Relaxed structures: Ti2Ni

A uniaxial stress strained Ti2Ni along [001]. Positive strain is tensile. The atoms and the rest of the lattice relaxed, so that the only stress is the imposed one.

Ti2Ni (Fd-3m), -2.4% uniaxial strain along [001], relaxed in PBEsol (Quantum ESPRESSO):
{"group": "I4_1/amd", "origin": 2, "cell": {"a": 7.955, "c": 10.873}, "sites": [["Ni", "16h", 0, 0.0756, 0.2843], ["Ti", "8d", 0, 0, 0.5], ["Ti", "8e", 0, 0.25, 0.0597], ["Ti", "16g", 0.1883, 0.0617, 0.875]]}

Ti2Ni (Fd-3m), -1.2% uniaxial strain along [001], relaxed in PBEsol (Quantum ESPRESSO):
{"group": "I4_1/amd", "origin": 2, "cell": {"a": 7.914, "c": 11.007}, "sites": [["Ni", "16h", 0, 0.0743, 0.2855], ["Ti", "8d", 0, 0, 0.5], ["Ti", "8e", 0, 0.25, 0.0611], ["Ti", "16g", 0.1879, 0.0621, 0.875]]}

Ti2Ni (Fd-3m), +1.2% uniaxial strain along [001], relaxed in PBEsol (Quantum ESPRESSO):
{"group": "I4_1/amd", "origin": 2, "cell": {"a": 7.842, "c": 11.274}, "sites": [["Ni", "16h", 0, 0.0719, 0.2876], ["Ti", "8d", 0, 0, 0.5], ["Ti", "8e", 0, 0.25, 0.0635], ["Ti", "16g", 0.1867, 0.0633, 0.875]]}

Ti2Ni (Fd-3m), +2.4% uniaxial strain along [001], relaxed in PBEsol (Quantum ESPRESSO):
{"group": "I4_1/amd", "origin": 2, "cell": {"a": 7.807, "c": 11.408}, "sites": [["Ni", "16h", 0, 0.071, 0.2886], ["Ti", "8d", 0, 0, 0.5], ["Ti", "8e", 0, 0.25, 0.0647], ["Ti", "16g", 0.1859, 0.0641, 0.875]]}

Ti2Ni (Fd-3m), +2.4% uniaxial strain along [001], other dimensions held, relaxed in PBEsol (Quantum ESPRESSO):
{"group": "I4_1/amd", "origin": 2, "cell": {"a": 7.878, "c": 11.408}, "sites": [["Ni", "16h", 0, 0.0708, 0.2877], ["Ti", "8d", 0, 0, 0.5], ["Ti", "8e", 0, 0.25, 0.0641], ["Ti", "16g", 0.1866, 0.0634, 0.875]]}
